Relaxed structures: Ba2TiPbO6

Hydrostatic pressure was applied to Ba2TiPbO6. The atoms and the lattice relaxed at each pressure.

Ba2TiPbO6 (P4/mmm), at 2.5 GPa, relaxed in PBE (GPAW):
{"group": "P4/mmm", "cell": {"a": 4.169, "c": 8.289}, "sites": [["Ba", "2h", 0.5, 0.5, 0.2367], ["O", "2e", 0, 0.5, 0.5], ["O", "2f", 0, 0.5, 0], ["O", "2g", 0, 0, 0.2323], ["Pb", "1b", 0, 0, 0.5], ["Ti", "1a", 0, 0, 0]]}

Ba2TiPbO6 (P4/mmm), at 5 GPa, relaxed in PBE (GPAW):
{"group": "P4/mmm", "cell": {"a": 4.145, "c": 8.241}, "sites": [["Ba", "2h", 0.5, 0.5, 0.2373], ["O", "2e", 0, 0.5, 0.5], ["O", "2f", 0, 0.5, 0], ["O", "2g", 0, 0, 0.2328], ["Pb", "1b", 0, 0, 0.5], ["Ti", "1a", 0, 0, 0]]}

Ba2TiPbO6 (P4/mmm), at 10 GPa, relaxed in PBE (GPAW):
{"group": "P4/mmm", "cell": {"a": 4.103, "c": 8.158}, "sites": [["Ba", "2h", 0.5, 0.5, 0.2381], ["O", "2e", 0, 0.5, 0.5], ["O", "2f", 0, 0.5, 0], ["O", "2g", 0, 0, 0.2336], ["Pb", "1b", 0, 0, 0.5], ["Ti", "1a", 0, 0, 0]]}
